Relaxed structures: BaAl2Ge2

In BaAl2Ge2, one Ge atom in 10 was replaced by Si, Ga or Sn. All runs used one cell of 25 atoms, in which the atoms and the lattice relaxed.

BaAl2Ge2 (I4/mmm), relaxed in PBEsol (GPAW):
{"group": "I4/mmm", "cell": {"a": 4.264, "c": 12.487}, "sites": [["Al", "4d", 0, 0.5, 0.25], ["Ba", "2a", 0, 0, 0], ["Ge", "4e", 0, 0, 0.37]]}

Si substituting for Ge in BaAl2Ge2 (I4/mmm), 1 in 10, relaxed in PBEsol (GPAW):
{"group": "I4", "cell": {"a": 9.541, "c": 12.402}, "sites": [["Al", "4b", 0, 0.5, 0.0501], ["Al", "8c", 0.0991, 0.1982, 0.5484], ["Al", "8c", 0.1001, 0.1996, 0.0505], ["Ba", "2a", 0, 0, 0.7993], ["Ba", "8c", 0.0994, 0.7006, 0.3006], ["Ge", "2a", 0, 0, 0.1721], ["Ge", "8c", 0.0998, 0.7003, 0.9297], ["Ge", "8c", 0.0998, 0.7006, 0.6698], ["Si", "2a", 0, 0, 0.433]]}

Ga substituting for Ge in BaAl2Ge2 (I4/mmm), 1 in 10, relaxed in PBEsol (GPAW):
{"group": "I4", "cell": {"a": 9.652, "c": 12.069}, "sites": [["Al", "4b", 0, 0.5, 0.0511], ["Al", "8c", 0.0991, 0.1971, 0.5442], ["Al", "8c", 0.1011, 0.1989, 0.0545], ["Ba", "2a", 0, 0, 0.7995], ["Ba", "8c", 0.102, 0.6958, 0.2997], ["Ga", "2a", 0, 0, 0.4151], ["Ge", "2a", 0, 0, 0.1824], ["Ge", "8c", 0.0973, 0.7027, 0.931], ["Ge", "8c", 0.0983, 0.7028, 0.6707]]}

Sn substituting for Ge in BaAl2Ge2 (I4/mmm), 1 in 10, relaxed in PBEsol (GPAW):
{"group": "I4", "cell": {"a": 9.619, "c": 12.487}, "sites": [["Al", "4b", 0, 0.5, 0.049], ["Al", "8c", 0.0997, 0.1992, 0.0501], ["Al", "8c", 0.1035, 0.2072, 0.5534], ["Ba", "2a", 0, 0, 0.7994], ["Ba", "8c", 0.1025, 0.6953, 0.2984], ["Ge", "2a", 0, 0, 0.1699], ["Ge", "8c", 0.0985, 0.7013, 0.9306], ["Ge", "8c", 0.1009, 0.6985, 0.67], ["Sn", "2a", 0, 0, 0.4231]]}
